Relaxed structures: TiSi

The outermost plane of Ti on both faces of a (010) film of TiSi was replaced by Zr, Hf or W. The film has 8 atoms in its cell. They relaxed, at the in-plane lattice that an earlier step gave it.

A (010) film of TiSi, about 8 Å thick, relaxed in PBE:
8
Lattice="3.802 0 0 0 3.6436 0 0 0 19.3281" pbc="T T F"
Ti 0 1.822 6.522
Si 1.901 0 6.632
Ti 0 0 8.603
Si 1.901 1.822 8.582
Si 1.901 0 10.746
Ti 0 1.822 10.725
Si 1.901 1.822 12.696
Ti 0 0 12.806

A (010) film of TiSi, about 8 Å thick, with Zr for the outermost Ti, relaxed in PBE:
8
Lattice="3.802 0 0 0 3.6436 0 0 0 19.2829" pbc="T T F"
Zr 0 1.822 6.141
Si 1.901 0 6.538
Ti 0 0 8.508
Si 1.901 1.822 8.501
Si 1.901 0 10.782
Ti 0 1.822 10.775
Si 1.901 1.822 12.745
Zr 0 0 13.142

A (010) film of TiSi, about 8 Å thick, with Hf for the outermost Ti, relaxed in PBE:
8
Lattice="3.802 0 0 0 3.6436 0 0 0 19.2829" pbc="T T F"
Hf 0 1.822 6.193
Si 1.901 0 6.453
Ti 0 0 8.479
Si 1.901 1.822 8.576
Si 1.901 0 10.707
Ti 0 1.822 10.804
Si 1.901 1.822 12.83
Hf 0 0 13.09

A (010) film of TiSi, about 8 Å thick, with W for the outermost Ti, relaxed in PBE:
8
Lattice="3.802 0 0 0 3.6436 0 0 0 19.2829" pbc="T T F"
Si 1.901 0 6.473
W 0 1.822 6.456
Ti 0 0 8.458
Si 1.901 1.822 8.618
Si 1.901 0 10.665
Ti 0 1.822 10.825
W 0 0 12.827
Si 1.901 1.822 12.81
